Pb5SnS5Se (P3m1)

The starting structure is that of PbS (Fm-3m), with 1/6 of the S replaced by Se and 1/6 of the Pb replaced by Sn in one ordered arrangement.

Structure relaxed by PBEsol in the program VASP. Also run on that structure: the hybrid HSE06 (VASP) and r2SCAN (GPAW). Relaxed separately: the machine-learned potential MACE-MPA-0.

Computing times, on virtual CPUs of a shared AMD EPYC server
Method | k-points | One run
PBEsol (VASP) | 7×7×1 | not given
r2SCAN (GPAW) | 7×7×1 | 13 min on 6 CPUs
HLE17 (VASP) | 7×7×1 | not given
HSE06 (VASP) | 4×4×1 | not given
HSE12 (VASP) | 4×4×1 | not given
MACE-MPA-0 | n/a | under 1 s on 1 CPU
One run is the wall time to compute the 12-atom cell from scratch, at fixed geometry with those k-points, plus any analysis of its bands, orbitals and charges, which differs between methods.

Spin-orbit coupling is left out of the properties listed below, though the crystal holds Pb. The formation energy's elemental references include the S8 molecule.

Band gap (eV): PBEsol gives 0.06, HSE06 gives 0.50, r2SCAN gives 0.28
Formation energy (eV/atom): PBEsol gives −0.533, MACE-MPA-0 gives −0.524
Volume per atom (Å³): PBEsol gives 25.77, MACE-MPA-0 gives 27.35
Bulk modulus (GPa): MACE-MPA-0 gives 47

The PBEsol gap is so narrow that the bands may be crossed or inverted. HLE17 in the program VASP disagrees on the band gap, giving 0.96 eV.

At 0 K, MACE-MPA-0 finds no imaginary vibration in a supercell of 48 atoms.

The crystal is trigonal, P3m1 (No. 156), with a = 4.175 Å, c = 20.481 Å. Its sites are S 1a (0, 0, 0.2524), 1b (1/3, 2/3, 0.4187), 1c (2/3, 1/3, 0.5850), 1a (0, 0, 0.7512), 1b (1/3, 2/3, 0.9176); Se 1c (2/3, 1/3, 0.0793); Sn 1a (0, 0, 0.9936); Pb 1b (1/3, 2/3, 0.1682), 1c (2/3, 1/3, 0.3343), 1a (0, 0, 0.5005), 1b (1/3, 2/3, 0.6666), 1c (2/3, 1/3, 0.8326). Sn has 3 S at 2.87 and 3 Se at 2.98 Å.